Relaxed structures: TiTa

Films of TiTa were cut with (010) or (100) faces. Each has the bulk's composition, and bare surfaces. Indices refer to the conventional cell of the ordered crystal (Cmmm). On the cubic axes of the simpler crystal in which Ti and Ta aren't told apart, (010) is of the type {100} and (100) is of the type {110}. The in-plane lattice was held at the bulk's, and all atoms relaxed.

TiTa (Cmmm), relaxed in r2SCAN:
{"group": "Cmmm", "cell": {"a": 4.699, "b": 16.042, "c": 4.672}, "sites": [["Ta", "2c", 0, 0.5, 0.5], ["Ta", "4i", 0, 0.4048, 0], ["Ta", "4j", 0, 0.1059, 0.5], ["Ti", "2a", 0, 0, 0], ["Ti", "4i", 0, 0.1938, 0], ["Ti", "4j", 0, 0.2977, 0.5]]}

TiTa (Cmmm), relaxed in PBEsol:
{"group": "Cmmm", "cell": {"a": 4.629, "b": 15.978, "c": 4.615}, "sites": [["Ta", "2c", 0, 0.5, 0.5], ["Ta", "4i", 0, 0.4015, 0], ["Ta", "4j", 0, 0.1035, 0.5], ["Ti", "2a", 0, 0, 0], ["Ti", "4i", 0, 0.1961, 0], ["Ti", "4j", 0, 0.2992, 0.5]]}

The (010) surface of TiTa (Cmmm), 8.0 Å film, relaxed in r2SCAN:
10
Lattice="4.6714 0 0 0 4.6999 0 0 0 19.3921" pbc="T T F"
Ti 2.336 0 6.574
Ti 0 2.35 6.573
Ta 0 0 8.058
Ta 2.336 2.35 8.062
Ta 2.336 0 9.696
Ti 0 2.35 9.696
Ta 0 0 11.334
Ta 2.336 2.35 11.33
Ti 2.336 0 12.818
Ti 0 2.35 12.819

The (010) surface of TiTa (Cmmm), 8.0 Å film, relaxed in PBEsol:
10
Lattice="4.6147 0 0 0 4.6283 0 0 0 19.3921" pbc="T T F"
Ti 2.307 0 6.575
Ti 0 2.314 6.58
Ta 0 0 8.063
Ta 2.307 2.314 8.065
Ta 2.307 0 9.696
Ti 0 2.314 9.696
Ta 0 0 11.329
Ta 2.307 2.314 11.327
Ti 2.307 0 12.817
Ti 0 2.314 12.812

The (100) surface of TiTa (Cmmm), 9.3 Å film, relaxed in r2SCAN:
40
Lattice="16.0389 0 0 0 4.6714 0 0 0 19.9487" pbc="T T F"
Ti 8.019 0 6.502
Ta 1.49 0 6.588
Ti 4.873 0 6.592
Ti 11.166 0 6.592
Ta 14.549 0 6.588
Ta 0 2.336 6.569
Ti 3.104 2.336 6.561
Ta 6.555 2.336 6.587
Ta 9.484 2.336 6.587
Ti 12.935 2.336 6.561
Ti 3.205 0 8.692
Ti 12.834 0 8.692
Ti 4.79 2.336 8.662
Ti 11.248 2.336 8.662
Ta 6.365 0 8.829
Ta 9.674 0 8.829
Ti 0 0 8.867
Ta 1.634 2.336 8.85
Ta 8.019 2.336 8.868
Ta 14.405 2.336 8.85
Ta 1.654 0 11.12
Ti 8.019 0 11.081
Ta 14.385 0 11.12
Ta 0 2.336 11.081
Ta 6.386 2.336 11.099
Ta 9.653 2.336 11.099
Ti 4.815 0 11.256
Ti 11.224 0 11.256
Ti 3.229 2.336 11.286
Ti 12.81 2.336 11.286
Ti 0 0 13.447
Ti 3.146 0 13.357
Ta 6.529 0 13.36
Ta 9.51 0 13.36
Ti 12.893 0 13.357
Ta 1.465 2.336 13.362
Ti 4.915 2.336 13.388
Ta 8.019 2.336 13.38
Ti 11.124 2.336 13.388
Ta 14.574 2.336 13.362

The (100) surface of TiTa (Cmmm), 9.3 Å film, relaxed in PBEsol:
40
Lattice="15.9802 0 0 0 4.6147 0 0 0 19.9487" pbc="T T F"
Ti 3.131 2.307 6.547
Ti 12.849 2.307 6.547
Ti 4.811 0 6.608
Ti 7.99 0 6.558
Ti 11.169 0 6.608
Ta 0 2.307 6.611
Ta 1.531 0 6.653
Ta 14.449 0 6.653
Ta 6.432 2.307 6.68
Ta 9.548 2.307 6.68
Ti 4.746 2.307 8.726
Ti 11.234 2.307 8.726
Ti 3.179 0 8.756
Ta 6.353 0 8.793
Ta 9.627 0 8.793
Ti 12.801 0 8.756
Ta 1.633 2.307 8.818
Ta 14.347 2.307 8.818
Ti 0 0 8.865
Ta 7.99 2.307 8.872
Ti 7.99 0 11.084
Ta 0 2.307 11.077
Ta 6.357 2.307 11.131
Ta 9.623 2.307 11.131
Ta 1.637 0 11.156
Ti 4.811 0 11.193
Ti 11.169 0 11.193
Ta 14.343 0 11.156
Ti 3.244 2.307 11.223
Ti 12.736 2.307 11.223
Ti 3.179 0 13.34
Ta 6.459 0 13.296
Ta 9.521 0 13.296
Ti 12.801 0 13.34
Ta 1.558 2.307 13.268
Ta 7.99 2.307 13.338
Ta 14.422 2.307 13.268
Ti 0 0 13.39
Ti 4.859 2.307 13.402
Ti 11.121 2.307 13.402
